Relaxed structures: Pt2GeCO2

Films of Pt2GeCO2 with (010) faces were cut to different thicknesses. Each has the bulk's composition, and bare surfaces. Indices refer to the conventional cell of the ordered crystal (Pc). The in-plane lattice was held at the bulk's, and all atoms relaxed.

The (010) surface of Pt2GeCO2 (Pc), 5.4 Å film, relaxed in PBEsol (GPAW):
12
Lattice="5.3031 0.0002 0 -0.3332 5.2613 0 0 0 16.6532" pbc="T T F"
O 5.056 1.493 5.217
C 4.533 1.919 6.193
O 3.127 4.41 6.586
Pt 5.039 3.721 6.927
Pt 3.098 1.088 7.21
Ge 1.991 3.154 7.362
Ge 4.643 3.154 9.292
Pt 0.447 1.088 9.444
Pt 2.387 3.721 9.726
O 0.476 4.409 10.067
C 1.881 1.919 10.46
O 2.405 1.493 11.437

The (010) surface of Pt2GeCO2 (Pc), 10.8 Å film, relaxed in PBEsol (GPAW):
24
Lattice="5.3031 0.0002 0 -0.3332 5.2613 0 0 0 22.0649" pbc="T T F"
O 4.766 1.822 4.422
C 4.315 2.145 5.478
Pt 2.837 1.096 6.244
Ge 1.706 3.068 6.407
O 2.882 4.424 6.604
Pt 4.761 3.52 6.802
Pt 1.028 1.774 8.441
O -0.176 4.975 8.373
Ge 5.016 3.542 9.494
C 2.412 1.414 9.764
Pt 2.557 3.332 10.128
O 2.978 0.455 10.213
O 0.327 0.455 11.851
Pt -0.095 3.332 11.936
C 5.063 1.414 12.301
Ge 2.365 3.542 12.571
Pt 3.68 1.774 13.624
O 2.476 4.975 13.692
Pt 2.11 3.52 15.263
O 0.23 4.424 15.461
Ge 4.358 3.069 15.658
Pt 0.185 1.096 15.821
C 1.663 2.145 16.587
O 2.114 1.822 17.643

The (010) surface of Pt2GeCO2 (Pc), 16.2 Å film, relaxed in PBEsol (GPAW):
36
Lattice="5.3031 0.0002 0 -0.3332 5.2613 0 0 0 27.4765" pbc="T T F"
O 0.21 5.233 5.69
C -0.028 0.991 6.018
Pt 0.073 2.879 6.092
Ge 2.524 3.165 6.154
Pt 3.544 1.03 6.888
O 2.526 4.514 7.448
Pt 0.057 1.721 8.911
O 0.087 4.93 9.073
C 1.826 2.094 9.498
Pt 2.118 4.051 9.545
O 2.69 1.226 9.701
Ge 4.436 3.686 9.992
Ge 1.766 3.622 11.908
O 5.209 1.138 12.018
Pt 4.777 4.013 12.39
C 4.601 1.998 12.739
Pt 2.568 1.569 12.779
O 2.701 4.753 13.051
O 0.049 4.753 14.425
Pt -0.083 1.569 14.698
C 1.949 1.998 14.738
Pt 2.126 4.013 15.087
O 2.557 1.138 15.458
Ge 4.418 3.622 15.568
Ge 1.785 3.686 17.485
O 0.038 1.226 17.775
Pt 4.769 4.051 17.932
C 4.478 2.094 17.978
O 2.739 4.93 18.404
Pt 2.708 1.721 18.565
O -0.126 4.514 20.028
Pt 0.893 1.03 20.588
Ge -0.128 3.165 21.322
Pt 2.724 2.879 21.385
C 2.623 0.991 21.459
O 2.861 5.233 21.786
